Relaxed structures: CaAuInGa

Films of CaAuInGa with (100) faces were cut to different thicknesses. Each has the bulk's composition, and bare surfaces. Indices refer to the conventional cell of the ordered crystal (C2/m). The in-plane lattice was held at the bulk's, and all atoms relaxed.

The (100) surface of CaAuInGa (C2/m), 5.2 Å film, relaxed in PBEsol:
8
Lattice="4.4895 0 0 0 7.1959 0 0 0 16.501" pbc="T T F"
Ca 0 1.913 6.478
In 2.245 6.788 7.045
Ga 2.245 3.891 7.087
Au 0 5.122 7.619
Au 2.245 1.869 8.882
Ga 0 3.1 9.414
In 0 0.203 9.456
Ca 2.245 5.078 10.023

The (100) surface of CaAuInGa (C2/m), 10.4 Å film, relaxed in PBEsol:
16
Lattice="4.4895 0 0 0 7.1959 0 0 0 21.7139" pbc="T T F"
Ca 0 1.937 6.582
In 2.245 6.741 6.965
Ga 2.245 3.929 7.086
Au 0 5.088 7.786
Au 2.245 1.843 8.747
In 0 0.194 9.413
Ga 0 3.066 9.555
Ca 2.245 5.12 10.059
Ca 2.245 1.666 11.655
Ga 0 3.72 12.159
In 0 6.592 12.301
Au 2.245 4.943 12.967
Au 0 1.698 13.928
Ga 2.245 2.857 14.627
In 2.245 0.045 14.749
Ca 0 4.849 15.131

The (100) surface of CaAuInGa (C2/m), 15.6 Å film, relaxed in PBEsol:
24
Lattice="4.4895 0 0 0 7.1959 0 0 0 26.9267" pbc="T T F"
Ca 0 1.958 6.561
Ga 2.245 3.941 7.046
In 2.245 6.761 6.983
Au 0 5.113 7.749
Au 2.245 1.87 8.768
In 0 0.214 9.404
Ga 0 3.095 9.515
Ca 2.245 5.119 10.042
Ca 2.245 1.722 11.72
Ga 0 3.728 12.119
In 0 6.569 12.28
Au 2.245 4.875 13.028
Au 0 1.706 13.899
In 2.245 0.013 14.646
Ga 2.245 2.853 14.807
Ca 0 4.86 15.207
Ca 0 1.462 16.885
Ga 2.245 3.486 17.412
In 2.245 6.368 17.523
Au 0 4.711 18.158
Au 2.245 1.468 19.177
Ga 0 2.641 19.881
In 0 7.017 19.944
Ca 2.245 4.623 20.366
